Relaxed structures: NaLaTi2O6

Biaxial strain was applied to NaLaTi2O6 in the (100) plane. Positive strain is tensile. The atoms and the rest of the lattice relaxed, so that the only stress is the imposed one.

NaLaTi2O6 (P4/mmm), -2% biaxial strain in the (100) plane, relaxed in r2SCAN (VASP):
{"group": "Pmmm", "cell": {"a": 3.789, "b": 3.918, "c": 7.67}, "sites": [["La", "1c", 0, 0, 0.5], ["Na", "1a", 0, 0, 0], ["O", "1f", 0.5, 0.5, 0], ["O", "1h", 0.5, 0.5, 0.5], ["O", "2r", 0, 0.5, 0.2667], ["O", "2s", 0.5, 0, 0.2646], ["Ti", "2t", 0.5, 0.5, 0.2407]]}

NaLaTi2O6 (P4/mmm), -2% biaxial strain in the (100) plane, relaxed in PBEsol (VASP):
{"group": "Pmmm", "cell": {"a": 3.774, "b": 3.901, "c": 7.637}, "sites": [["La", "1c", 0, 0, 0.5], ["Na", "1a", 0, 0, 0], ["O", "1f", 0.5, 0.5, 0], ["O", "1h", 0.5, 0.5, 0.5], ["O", "2r", 0, 0.5, 0.2684], ["O", "2s", 0.5, 0, 0.266], ["Ti", "2t", 0.5, 0.5, 0.2418]]}

NaLaTi2O6 (P4/mmm), -1% biaxial strain in the (100) plane, relaxed in r2SCAN (VASP):
{"group": "Pmmm", "cell": {"a": 3.828, "b": 3.892, "c": 7.748}, "sites": [["La", "1c", 0, 0, 0.5], ["Na", "1a", 0, 0, 0], ["O", "1f", 0.5, 0.5, 0], ["O", "1h", 0.5, 0.5, 0.5], ["O", "2r", 0, 0.5, 0.2664], ["O", "2s", 0.5, 0, 0.2655], ["Ti", "2t", 0.5, 0.5, 0.2404]]}

NaLaTi2O6 (P4/mmm), -1% biaxial strain in the (100) plane, relaxed in PBEsol (VASP):
{"group": "Pmmm", "cell": {"a": 3.812, "b": 3.876, "c": 7.714}, "sites": [["La", "1c", 0, 0, 0.5], ["Na", "1a", 0, 0, 0], ["O", "1f", 0.5, 0.5, 0], ["O", "1h", 0.5, 0.5, 0.5], ["O", "2r", 0, 0.5, 0.2681], ["O", "2s", 0.5, 0, 0.2671], ["Ti", "2t", 0.5, 0.5, 0.2415]]}

NaLaTi2O6 (P4/mmm), +1% biaxial strain in the (100) plane, relaxed in r2SCAN (VASP):
{"group": "Pmmm", "cell": {"a": 3.842, "b": 3.905, "c": 7.905}, "sites": [["La", "1c", 0, 0, 0.5], ["Na", "1a", 0, 0, 0], ["O", "1f", 0.5, 0.5, 0], ["O", "1h", 0.5, 0.5, 0.5], ["O", "2r", 0, 0.5, 0.2668], ["O", "2s", 0.5, 0, 0.2661], ["Ti", "2t", 0.5, 0.5, 0.2395]]}

NaLaTi2O6 (P4/mmm), +1% biaxial strain in the (100) plane, relaxed in PBEsol (VASP):
{"group": "Pmmm", "cell": {"a": 3.827, "b": 3.889, "c": 7.87}, "sites": [["La", "1c", 0, 0, 0.5], ["Na", "1a", 0, 0, 0], ["O", "1f", 0.5, 0.5, 0], ["O", "1h", 0.5, 0.5, 0.5], ["O", "2r", 0, 0.5, 0.2687], ["O", "2s", 0.5, 0, 0.2679], ["Ti", "2t", 0.5, 0.5, 0.2407]]}

NaLaTi2O6 (P4/mmm), +2% biaxial strain in the (100) plane, relaxed in r2SCAN (VASP):
{"group": "Pmmm", "cell": {"a": 3.819, "b": 3.944, "c": 7.983}, "sites": [["La", "1c", 0, 0, 0.5], ["Na", "1a", 0, 0, 0], ["O", "1f", 0.5, 0.5, 0], ["O", "1h", 0.5, 0.5, 0.5], ["O", "2r", 0, 0.5, 0.2673], ["O", "2s", 0.5, 0, 0.2661], ["Ti", "2t", 0.5, 0.5, 0.239]]}

NaLaTi2O6 (P4/mmm), +2% biaxial strain in the (100) plane, relaxed in PBEsol (VASP):
{"group": "Pmmm", "cell": {"a": 3.804, "b": 3.928, "c": 7.948}, "sites": [["La", "1c", 0, 0, 0.5], ["Na", "1a", 0, 0, 0], ["O", "1f", 0.5, 0.5, 0], ["O", "1h", 0.5, 0.5, 0.5], ["O", "2r", 0, 0.5, 0.2693], ["O", "2s", 0.5, 0, 0.2679], ["Ti", "2t", 0.5, 0.5, 0.2403]]}

NaLaTi2O6 (P4/mmm), +2% biaxial strain in the (100) plane, other dimensions held, relaxed in r2SCAN (VASP):
{"group": "Pmmm", "cell": {"a": 3.866, "b": 3.944, "c": 7.983}, "sites": [["La", "1c", 0, 0, 0.5], ["Na", "1a", 0, 0, 0], ["O", "1f", 0.5, 0.5, 0], ["O", "1h", 0.5, 0.5, 0.5], ["O", "2r", 0, 0.5, 0.2671], ["O", "2s", 0.5, 0, 0.2669], ["Ti", "2t", 0.5, 0.5, 0.2396]]}

NaLaTi2O6 (P4/mmm), +2% biaxial strain in the (100) plane, other dimensions held, relaxed in PBEsol (VASP):
{"group": "Pmmm", "cell": {"a": 3.851, "b": 3.928, "c": 7.948}, "sites": [["La", "1c", 0, 0, 0.5], ["Na", "1a", 0, 0, 0], ["O", "1f", 0.5, 0.5, 0], ["O", "1h", 0.5, 0.5, 0.5], ["O", "2r", 0, 0.5, 0.2691], ["O", "2s", 0.5, 0, 0.2687], ["Ti", "2t", 0.5, 0.5, 0.241]]}
